AgInBr4 (P21/c)

This crystal was modelled from RbAuBr4 (P21/c) by replacing Au by In, then replacing Rb by Ag.

How was it computed?
VASP relaxed the cell in r2SCAN, with PBE PAW potentials (Br, Ag, In_d), a 450 eV cutoff, Gaussian smearing of 0.02 eV. That geometry also served for the hybrid HSE06@PBE (GPAW). A copy was also relaxed with PBEsol (VASP) and the machine-learned potential PET-OMat-S+D3(BJ).

Computing times, on virtual CPUs of a shared server
Method | k-points | One run
r2SCAN (VASP) | 3×3×3 | not given
r2SCAN (GPAW) | 3×3×3 | 11 min on 8 CPUs
PBEsol (VASP) | 3×3×3 | not given
r2SCAN+D3(BJ) (GPAW) | 3×3×3 | 5.9 min on 2 CPUs
HSE06@PBE (GPAW) | 2×2×2 | 2 min on 4 CPUs
PET-OMat-S+D3(BJ) | n/a | under 1 s on 1 CPU
One run is the wall time to compute the 12-atom cell from scratch, at fixed geometry with those k-points, plus any analysis of its bands, orbitals and charges, which differs between methods.

An atom moved by 1.0 Å as the cell relaxed, so its bonds may not be those that it was built with. The cell's proportions changed by 55% as it relaxed. The formation energy's elemental references include the Br2 molecule. In r2SCAN, the valence edge lies off the points of symmetry and was only roughly located, which at times puts the hole mass 10% or more off.

Where are the atoms?
Monoclinic, P21/c (No. 14), with a = 7.956 Å, b = 6.464 Å, c = 7.769 Å, β = 117.8°
Br 4e (0.318, 0.208, 0.158), 4e (0.163, 0.738, 0.315)
Ag 2d (1/2, 0, 1/2)
In 2a (0, 0, 0)

In has 6 Br at 2.61 to 2.80 Å; Ag has 6 Br at 2.71 to 2.97 Å.

What does the calculation predict?
Property | r2SCAN | HSE06@PBE | PBEsol | PET-OMat-S+D3(BJ)
Band gap (eV) | 1.03 | 1.46 | 0.68 | n/a
Formation energy (eV/atom) | −0.914 | n/a | −0.758 | −0.877
Volume per atom (Å³) | 29.45 | n/a | 28.43 | 28.79
Bulk modulus (GPa) | n/a | n/a | n/a | 27
Harmonic-mean electron mass (m_e) | 0.581 | n/a | 0.952 | n/a
Harmonic-mean hole mass (m_e) | 1.31 | n/a | 0.96 | n/a

In r2SCAN the gap is nearly direct; the valence edge is mainly Br p and Ag d; the conduction edge is mainly Br p and In s.

What is known of its stability?
At 0 K, PET-OMat-S+D3(BJ) finds no imaginary vibration in a supercell of 24 atoms.